Relaxed structures: GaAl3O6

Biaxial strain was applied to GaAl3O6 in the (0001) plane. Positive strain is tensile. Indices refer to the conventional cell of the ordered crystal (R-3). The atoms and the rest of the lattice relaxed, so that the only stress is the imposed one.

GaAl3O6 (R-3), relaxed in PBEsol (VASP):
{"group": "R-3", "cell": {"a": 4.848, "c": 13.906}, "sites": [["Al", "3a", 0, 0, 0], ["Al", "6c", 0, 0, 0.3099], ["Ga", "3b", 0, 0, 0.5], ["O", "18f", 0.0115, 0.6952, 0.5947]]}

GaAl3O6 (R-3), -2% biaxial strain in the (0001) plane, relaxed in PBEsol (VASP):
{"group": "R-3", "cell": {"a": 4.751, "c": 14.047}, "sites": [["Al", "3a", 0, 0, 0], ["Al", "6c", 0, 0, 0.3114], ["Ga", "3b", 0, 0, 0.5], ["O", "18f", 0.0119, 0.6943, 0.5945]]}

GaAl3O6 (R-3), -1% biaxial strain in the (0001) plane, relaxed in PBEsol (VASP):
{"group": "R-3", "cell": {"a": 4.799, "c": 13.976}, "sites": [["Al", "3a", 0, 0, 0], ["Al", "6c", 0, 0, 0.3106], ["Ga", "3b", 0, 0, 0.5], ["O", "18f", 0.0117, 0.6948, 0.5946]]}

GaAl3O6 (R-3), +1% biaxial strain in the (0001) plane, relaxed in PBEsol (VASP):
{"group": "R-3", "cell": {"a": 4.896, "c": 13.837}, "sites": [["Al", "3a", 0, 0, 0], ["Al", "6c", 0, 0, 0.3093], ["Ga", "3b", 0, 0, 0.5], ["O", "18f", 0.0112, 0.6956, 0.5948]]}

GaAl3O6 (R-3), +2% biaxial strain in the (0001) plane, relaxed in PBEsol (VASP):
{"group": "R-3", "cell": {"a": 4.945, "c": 13.769}, "sites": [["Al", "3a", 0, 0, 0], ["Al", "6c", 0, 0, 0.3086], ["Ga", "3b", 0, 0, 0.5], ["O", "18f", 0.0109, 0.6959, 0.5949]]}

GaAl3O6 (R-3), +2% biaxial strain in the (0001) plane, other dimensions held, relaxed in PBEsol (VASP):
{"group": "R-3", "cell": {"a": 4.945, "c": 13.906}, "sites": [["Al", "3a", 0, 0, 0], ["Al", "6c", 0, 0, 0.3094], ["Ga", "3b", 0, 0, 0.5], ["O", "18f", 0.0107, 0.6962, 0.5953]]}
